Relaxed structures: In5Ga3Te4Se4

In In5Ga3Te4Se4, one Te atom in 8 (site 4 of 4) was replaced by S or Br. All runs used one cell of 32 atoms, in which the atoms and the lattice relaxed.

In5Ga3Te4Se4 (Pm), relaxed in r2SCAN+D3(BJ) (VASP):
{"group": "Pm", "cell": {"a": 7.052, "b": 4.07, "c": 17.497, "beta": 98.82}, "sites": [["Ga", "1a", 0.4306, 0, 0.3368], ["Ga", "1b", 0.0042, 0.5, 0.4868], ["Ga", "1b", 0.9528, 0.5, 0.3441], ["In", "1a", 0.0104, 0, 0.9962], ["In", "1a", 0.4913, 0, 0.486], ["In", "1a", 0.9488, 0, 0.835], ["In", "1b", 0.4363, 0.5, 0.8377], ["In", "1b", 0.4968, 0.5, 0.9978], ["Se", "1a", 0.0829, 0, 0.2813], ["Se", "1a", 0.1734, 0, 0.55], ["Se", "1b", 0.0831, 0.5, 0.7627], ["Se", "1b", 0.1963, 0.5, 0.0705], ["Te", "1a", 0.5748, 0, 0.7509], ["Te", "1a", 0.7055, 0, 0.0828], ["Te", "1b", 0.5846, 0.5, 0.2683], ["Te", "1b", 0.7128, 0.5, 0.567]]}

In5Ga3Te4Se4 (Pm), relaxed in rev-vdW-DF2 (VASP):
{"group": "Pm", "cell": {"a": 7.121, "b": 4.108, "c": 17.295, "beta": 98.8}, "sites": [["Ga", "1a", 0.4303, 0, 0.3357], ["Ga", "1b", 0.0047, 0.5, 0.4881], ["Ga", "1b", 0.9533, 0.5, 0.3422], ["In", "1a", 0.0102, 0, 0.997], ["In", "1a", 0.4909, 0, 0.488], ["In", "1a", 0.9491, 0, 0.8326], ["In", "1b", 0.4367, 0.5, 0.8366], ["In", "1b", 0.496, 0.5, 0.9996], ["Se", "1a", 0.0836, 0, 0.2775], ["Se", "1a", 0.1735, 0, 0.5542], ["Se", "1b", 0.0845, 0.5, 0.7585], ["Se", "1b", 0.1952, 0.5, 0.074], ["Te", "1a", 0.5739, 0, 0.7477], ["Te", "1a", 0.7059, 0, 0.086], ["Te", "1b", 0.5838, 0.5, 0.2655], ["Te", "1b", 0.7132, 0.5, 0.5705]]}

In5Ga3Te4Se4 (Pm), relaxed in LDA (SIESTA):
{"group": "Pm", "cell": {"a": 7.025, "b": 4.053, "c": 16.842, "beta": 98.88}, "sites": [["Ga", "1a", 0.4301, 0, 0.3354], ["Ga", "1b", 0.005, 0.5, 0.4885], ["Ga", "1b", 0.9528, 0.5, 0.3414], ["In", "1a", 0.0117, 0, 0.9973], ["In", "1a", 0.4898, 0, 0.4889], ["In", "1a", 0.9498, 0, 0.8318], ["In", "1b", 0.4361, 0.5, 0.8363], ["In", "1b", 0.4959, 0.5, 0.0003], ["Se", "1a", 0.0824, 0, 0.275], ["Se", "1a", 0.1736, 0, 0.5569], ["Se", "1b", 0.0839, 0.5, 0.7557], ["Se", "1b", 0.196, 0.5, 0.0767], ["Te", "1a", 0.5738, 0, 0.7462], ["Te", "1a", 0.7074, 0, 0.0875], ["Te", "1b", 0.5832, 0.5, 0.2638], ["Te", "1b", 0.7131, 0.5, 0.5722]]}

S substituting for Te (site 4 of 4) in In5Ga3Te4Se4 (Pm), 1 in 8, relaxed in r2SCAN+D3(BJ) (VASP):
32
Lattice="0 8.0757 0 7.0005 -4.0378 -0.0567 -4.5309 0 -17.1786" pbc="T T T"
In -0.971 -2.019 -17.192
In 2.433 -0.001 -17.212
In 2.433 4.039 -17.212
In 2.456 0 -14.426
In -0.966 2.019 -14.443
In 2.456 4.038 -14.426
In -0.959 6.057 -14.43
Se 1.33 -2.019 -13.15
Se 1.324 2.019 -13.154
Te -2.145 0 -12.906
Te -2.145 4.037 -12.906
Te 3.384 -2.019 -9.832
Te 3.408 2.019 -9.733
Se 0.119 -0.006 -9.409
Se 0.119 4.044 -9.409
In 4.718 -0.041 -8.355
In 4.718 4.079 -8.355
Ga 1.157 2.019 -8.324
Ga 1.187 6.057 -8.349
Ga 1.141 2.019 -5.867
Ga 1.249 6.057 -5.871
Ga 4.709 -0.116 -5.774
Ga 4.709 4.153 -5.774
S 3.522 -2.019 -4.883
Se 0.065 0.012 -4.789
Se 0.065 4.026 -4.789
Te 3.532 2.019 -4.605
Te 2.315 -0.016 -1.508
Te 2.315 4.054 -1.508
Se 5.839 -2.019 -1.319
Se 5.836 2.019 -1.308
In 3.539 2.019 -0.033

S substituting for Te (site 4 of 4) in In5Ga3Te4Se4 (Pm), 1 in 8, relaxed in rev-vdW-DF2 (VASP):
32
Lattice="0 8.1563 0 7.0748 -4.0781 -0.0457 -4.6043 0 -16.9669" pbc="T T T"
In 2.436 0 -17.007
In 2.436 4.078 -17.007
In 2.455 0.002 -14.197
In -0.996 2.039 -14.241
In 2.455 4.076 -14.197
In -0.992 6.117 -14.227
Se 1.311 -2.039 -12.91
Se 1.304 2.039 -12.908
Te -2.187 0.002 -12.688
Te -2.187 4.076 -12.688
Te 3.413 -2.039 -9.762
Te 3.437 2.039 -9.663
Se 0.113 -0.007 -9.363
Se 0.113 4.085 -9.363
In 4.765 -0.041 -8.272
In 4.765 4.119 -8.272
Ga 1.186 6.117 -8.264
Ga 1.154 2.039 -8.249
Ga 1.131 2.039 -5.766
Ga 1.242 6.117 -5.756
Ga 4.748 -0.122 -5.666
Ga 4.748 4.2 -5.666
S 3.55 -2.039 -4.768
Se 0.044 0.019 -4.664
Se 0.044 4.059 -4.664
Te 3.554 2.039 -4.5
Te 2.343 -0.02 -1.541
Te 2.343 4.098 -1.541
Se 5.916 -2.039 -1.356
Se 5.909 2.039 -1.347
In 3.584 2.039 -0.063
In 3.612 -2.039 -0.04

S substituting for Te (site 4 of 4) in In5Ga3Te4Se4 (Pm), 1 in 8, relaxed in LDA (SIESTA):
32
Lattice="0 8.0489 0 6.9833 -4.0244 -0.0409 -4.5531 0 -16.4994" pbc="T T T"
In 2.409 0.003 -13.799
In -0.985 2.012 -13.847
In 2.409 4.021 -13.799
In -0.981 6.037 -13.836
Se 1.285 -2.012 -12.513
Se 1.278 2.012 -12.507
Te -2.169 0 -12.32
Te -2.169 4.024 -12.32
Te 3.361 -2.012 -9.519
Te 3.395 2.012 -9.409
Se 0.11 -0.008 -9.141
Se 0.11 4.032 -9.141
In 4.706 -3.975 -8.048
In 4.706 -0.049 -8.048
Ga 1.129 2.012 -8.023
Ga 1.165 6.037 -8.028
Ga 1.111 2.012 -5.586
Ga 1.223 6.037 -5.567
Ga 4.682 -0.132 -5.49
Ga 4.682 4.156 -5.49
S 3.492 -2.012 -4.566
Se 0.037 0.016 -4.483
Se 0.037 4.009 -4.483
Te 3.51 2.012 -4.353
Te 2.312 -0.024 -1.533
Te 2.312 4.048 -1.533
Se 5.851 -2.012 -1.377
Se 5.833 2.012 -1.365
In 3.581 -2.012 -0.058
In 6.943 0.002 -0.053
In 3.541 2.012 -0.078
In 6.943 4.023 -0.053

Br substituting for Te (site 4 of 4) in In5Ga3Te4Se4 (Pm), 1 in 8, spin-polarized, relaxed in r2SCAN+D3(BJ) (VASP):
32
Lattice="0 8.1517 0 7.1004 -4.0759 -0.0345 -4.6478 0 -17.0781" pbc="T T T"
In -1.003 -2.038 -17.055
In 2.41 -0.002 -17.084
In -1.032 2.038 -17.091
In 2.41 4.078 -17.084
In 2.432 -0.002 -14.293
In -1.011 2.038 -14.322
In 2.432 4.078 -14.293
In -0.999 6.114 -14.288
Se 1.306 -2.038 -13.019
Se 1.292 2.038 -13.04
Te -2.236 0.007 -12.822
Te -2.236 4.069 -12.822
Te 3.398 2.038 -9.721
Te 3.416 -2.038 -9.619
Se 0.109 0.021 -9.435
Se 0.109 4.055 -9.435
In 4.811 0.041 -8.338
Ga 1.132 2.038 -8.312
In 4.811 4.035 -8.338
Ga 1.073 6.114 -8.349
Ga 0.852 6.114 -5.902
Ga 4.925 0.129 -5.764
Ga 1.14 2.038 -5.826
Ga 4.925 3.946 -5.764
Br 3.557 -2.038 -4.895
Se 0.054 -0.005 -4.691
Se 0.054 4.081 -4.691
Te 3.565 2.038 -4.507
Te 2.362 -0.023 -1.446
Te 2.362 4.099 -1.446
Se 5.935 -2.038 -1.287
Se 5.932 2.038 -1.276

Br substituting for Te (site 4 of 4) in In5Ga3Te4Se4 (Pm), 1 in 8, spin-polarized, relaxed in rev-vdW-DF2 (VASP):
32
Lattice="0 8.1993 0 7.1786 -4.0996 -0.0519 -4.6562 0 -16.9155" pbc="T T T"
In 2.472 -0.004 -16.95
In 2.472 4.104 -16.95
In -0.967 -2.05 -16.934
In -1 2.05 -14.169
In 2.485 -0.006 -14.134
In 2.485 4.105 -14.134
In -0.983 6.149 -14.138
Se 1.328 2.05 -12.86
Se 1.342 -2.05 -12.83
Te -2.233 0.007 -12.637
Te -2.233 4.093 -12.637
Te 3.464 -2.05 -9.682
Te 3.459 2.05 -9.704
Se 0.132 0.006 -9.398
Se 0.132 4.093 -9.398
In 4.873 0.005 -8.329
Ga 1.181 2.05 -8.26
In 4.873 4.095 -8.329
Ga 1.156 6.149 -8.316
Ga 0.954 6.149 -5.819
Ga 4.998 0.14 -5.713
Ga 1.186 2.05 -5.747
Ga 4.998 3.96 -5.713
Br 3.593 -2.05 -4.816
Se 0.084 -0.003 -4.578
Se 0.084 4.102 -4.578
Te 3.613 2.05 -4.387
Te 2.364 -0.02 -1.492
Te 2.364 4.12 -1.492
Se 6.002 -2.05 -1.359
Se 5.992 2.05 -1.336
In 3.654 2.05 -0.046

Br substituting for Te (site 4 of 4) in In5Ga3Te4Se4 (Pm), 1 in 8, spin-polarized, relaxed in LDA (SIESTA):
32
Lattice="0 8.0865 0 7.0779 -4.0432 -0.0353 -4.628 0 -16.4693" pbc="T T T"
In -0.97 -2.022 -16.481
In 2.393 -0.001 -16.499
In 2.393 4.044 -16.499
In -1.01 2.022 -13.79
In -0.997 6.065 -13.752
In 2.401 -0.004 -13.74
In 2.401 4.048 -13.74
Se 1.269 2.022 -12.457
Se 1.284 -2.022 -12.431
Te -2.243 0.009 -12.289
Te -2.243 4.035 -12.289
Te 3.398 2.022 -9.458
Te 3.403 -2.022 -9.414
Se 0.125 0.012 -9.2
Se 0.125 4.031 -9.2
In 4.807 0.013 -8.097
In 4.807 4.03 -8.097
Ga 1.105 6.065 -8.085
Ga 1.142 2.022 -8.04
Ga 1.157 2.022 -5.58
Ga 0.917 6.065 -5.641
Ga 4.918 0.118 -5.533
Ga 4.918 3.925 -5.533
Br 3.492 -2.022 -4.666
Se 0.075 0.007 -4.406
Se 0.075 4.037 -4.406
Te 3.549 2.022 -4.249
Te 2.339 -0.029 -1.468
Te 2.339 4.072 -1.468
Se 5.927 -2.022 -1.361
Se 5.912 2.022 -1.346
In 3.61 2.022 -0.05
